Relaxed structures: ZnS

Films of ZnS with (10-10) faces were cut to different thicknesses. Each has the bulk's composition, and bare surfaces. The in-plane lattice was held at the bulk's, and all atoms relaxed.

The (10-10) surface of ZnS (P63mc), 7.7 Å film, relaxed in PBEsol (GPAW):
28
Lattice="3.7843 0 0 0 18.574 0 0 0 19.5638" pbc="T T F"
S 1.892 16.236 6.236
S 1.892 6.875 6.433
Zn 1.892 18.279 6.929
Zn 1.892 8.778 7.271
S 0 13.168 7.297
Zn 0 15.463 7.34
S 0 0.893 7.445
Zn 0 3.016 8.203
Zn 1.892 12.69 8.391
Zn 1.892 6.377 8.643
S 1.892 4.004 8.838
S 1.892 10.268 8.866
S 0 16.289 9.627
Zn 0 0.001 9.679
S 0 7.002 9.937
Zn 0 9.288 9.885
S 1.892 0.981 10.698
S 1.892 13.291 10.726
Zn 1.892 15.664 10.921
Zn 1.892 3.403 11.172
Zn 0 12.303 11.361
S 0 10.18 12.119
Zn 0 6.176 12.224
S 0 3.881 12.267
Zn 1.892 18.065 12.293
Zn 1.892 8.992 12.635
S 1.892 16.162 13.13
S 1.892 6.949 13.328
